Relaxed structures: BeBr2

One point defect at a time was put into BeBr2: Be vacancy; Br vacancy; Xe interstitial. The perfect cell has 30 atoms. Its lattice was held, and the atoms relaxed.

A neutral Be vacancy in BeBr2 (Ibam), 30-atom cell, spin-polarized, relaxed in r2SCAN+D3(BJ) (VASP):
{"group": "C2", "cell": {"a": 17.434, "b": 10.401, "c": 12.331, "beta": 134.89}, "sites": [["Be", "2a", 0, 0.9054, 0], ["Be", "4c", 0.094, 0.3998, 0.3928], ["Be", "4c", 0.109, 0.4035, 0.9114], ["Be", "4c", 0.1944, 0.8929, 0.7741], ["Be", "4c", 0.2017, 0.9031, 0.3041], ["Br", "4c", 0.0332, 0.2813, 0.1987], ["Br", "4c", 0.0459, 0.0054, 0.6566], ["Br", "4c", 0.0487, 0.5172, 0.7141], ["Br", "4c", 0.0554, 0.7915, 0.1942], ["Br", "4c", 0.1451, 0.0199, 0.1109], ["Br", "4c", 0.1551, 0.2873, 0.5912], ["Br", "4c", 0.1589, 0.7705, 0.6064], ["Br", "4c", 0.1612, 0.5176, 0.103], ["Br", "4c", 0.2387, 0.5143, 0.4976], ["Br", "4c", 0.2435, 0.7929, 0.9743]]}

A neutral Be vacancy in BeBr2 (Ibam), 30-atom cell, spin-polarized, relaxed in rev-vdW-DF2 (VASP):
{"group": "C2", "cell": {"a": 17.312, "b": 10.35, "c": 12.258, "beta": 134.45}, "sites": [["Be", "2a", 0, 0.9058, 0], ["Be", "4c", 0.0942, 0.3988, 0.3927], ["Be", "4c", 0.1094, 0.4023, 0.912], ["Be", "4c", 0.1925, 0.8942, 0.7721], ["Be", "4c", 0.2011, 0.9033, 0.304], ["Br", "4c", 0.0333, 0.2777, 0.1987], ["Br", "4c", 0.0474, 0.012, 0.6606], ["Br", "4c", 0.0488, 0.5182, 0.7141], ["Br", "4c", 0.0542, 0.7907, 0.1944], ["Br", "4c", 0.1456, 0.0217, 0.111], ["Br", "4c", 0.1552, 0.769, 0.6026], ["Br", "4c", 0.1552, 0.2867, 0.5927], ["Br", "4c", 0.1597, 0.516, 0.1043], ["Br", "4c", 0.2397, 0.5138, 0.4956], ["Br", "4c", 0.2419, 0.7926, 0.9744]]}

A neutral Xe interstitial in BeBr2 (Ibam), 30-atom cell, relaxed in r2SCAN+D3(BJ) (VASP):
31
Lattice="-8.2677 -5.2005 2.7633 8.2677 -5.2005 -2.7633 2.7559 -5.2005 8.2898" pbc="T T T"
Xe 1.333 -2.495 -0.298
Br 1.089 -5.708 -0.013
Br 1.221 -9.08 0.123
Br 4.195 -6.807 0.057
Be -0.181 -10.12 1.42
Be 2.719 -5.852 1.388
Be -2.634 -5.266 1.432
Br 3.524 -3.988 2.236
Br -1.151 -4.216 2.668
Br 0.896 -11.457 2.794
Br 4.664 -9.193 2.852
Br -1.235 -8.885 2.885
Br -3.828 -6.22 2.961
Br 1.862 -6.78 3.161
Be 2.716 -4.944 4.006
Be 5.693 -10.57 4.183
Be -0.131 -10.219 4.224
Be -2.398 -5.159 4.202
Br 4.556 -12.149 5.161
Br 1.479 -3.687 5.323
Br 4.209 -5.555 5.406
Br -1.5 -11.29 5.541
Br 1.335 -9.413 5.644
Br -1.19 -6.36 5.564
Br 6.415 -9.463 5.908
Be 2.723 -4.723 6.831
Be 5.476 -11.173 6.897
Be -0.079 -10.447 6.953
Br 1.267 -5.745 8.163
Br 0.683 -12.007 8.266
Br -0.854 -9.036 8.407

A neutral Xe interstitial in BeBr2 (Ibam), 30-atom cell, relaxed in rev-vdW-DF2 (VASP):
31
Lattice="-8.2003 -5.1749 2.7712 8.2003 -5.1749 -2.7712 2.7334 -5.1749 8.3136" pbc="T T T"
Xe 1.273 -2.497 -0.295
Br 4.202 -6.757 0.044
Br 1.068 -5.698 0.001
Br 1.252 -9.049 0.129
Be -0.173 -10.071 1.431
Be 2.715 -5.819 1.395
Be -2.612 -5.244 1.43
Br 3.512 -3.943 2.247
Br -1.123 -4.195 2.675
Br 0.915 -11.417 2.803
Br 4.59 -9.141 2.844
Br -1.228 -8.826 2.9
Br -3.824 -6.199 2.958
Br 1.845 -6.755 3.173
Be 2.699 -4.912 4.022
Be 5.627 -10.509 4.19
Be -0.117 -10.171 4.238
Be -2.386 -5.14 4.209
Br 4.494 -12.094 5.178
Br 1.454 -3.657 5.346
Br 4.198 -5.543 5.426
Br -1.497 -11.249 5.553
Br -1.178 -6.343 5.584
Br 1.364 -9.369 5.659
Br 6.334 -9.376 5.918
Be 5.429 -11.11 6.915
Be 2.707 -4.702 6.858
Be -0.068 -10.4 6.967
Br 1.226 -5.701 8.198
Br 0.67 -11.977 8.288
Br -0.837 -8.97 8.421
